WTaSSe3 (C2/m)

WTaSSe3 was built from WMoSSe3 (C2/m; itself made from WSe2 by substitution) by replacing Mo by Ta.

The geometry is from r2SCAN+D3(BJ) (VASP, 450 eV cutoff) under symmetry constraints. Single-point runs followed with vdW-DF2 (VASP). Values from rev-vdW-DF2 (VASP) follow a separate relaxation.

Computing times, on virtual CPUs of a shared Intel Xeon server
Method | k-points | One run
r2SCAN+D3(BJ) (VASP) | 9×6×9 | not given
r2SCAN+D3(BJ) (GPAW) | 9×6×9 | 51 min on 8 CPUs
rev-vdW-DF2 (VASP) | 9×6×9 | not given
vdW-DF2 (VASP) | 9×6×9 | not given
HSE06+D3(BJ) (VASP) | 5×3×5 | not given
One run is the wall time to compute the 12-atom cell from scratch, at fixed geometry with those k-points, plus any analysis of its bands, orbitals and charges, which differs between methods.

The formation energy's elemental references include the S8 molecule. vdW-DF2 is the second nonlocal van der Waals functional, made for molecules. The density of states is a broadened average over interpolated bands, and can be 20% or more from the value at the Fermi level itself.

The crystal is monoclinic (C2/m). Its primitive cell in extended XYZ format, in Å:
12
Lattice="0 3.348 0 -1.2079 0 5.6735 11.9185 -1.674 5.4062" pbc="T T T"
S 7.056 0 5.409
S 3.654 1.674 5.67
Se 1.163 0 2.234
Se 6.315 1.674 8.144
Se 4.396 0 2.935
Se 9.548 1.674 8.845
Se 0.516 1.674 5.011
Se 10.194 0 6.069
Ta 3 1.674 1.57
Ta 7.711 0 9.51
W 2.361 0 4.487
W 8.349 1.674 6.593

Formation energy (eV/atom): r2SCAN+D3(BJ) gives −0.835, rev-vdW-DF2 gives −0.761
Volume per atom (Å³): r2SCAN+D3(BJ) gives 20.69, rev-vdW-DF2 gives 20.66
Density of states within 0.4 eV of E_F (states/eV per atom): r2SCAN+D3(BJ) gives 0.46, rev-vdW-DF2 gives 0.53, vdW-DF2 gives 0.51

It has no band gap in r2SCAN+D3(BJ), and the states at the Fermi level are mainly W d and Ta d.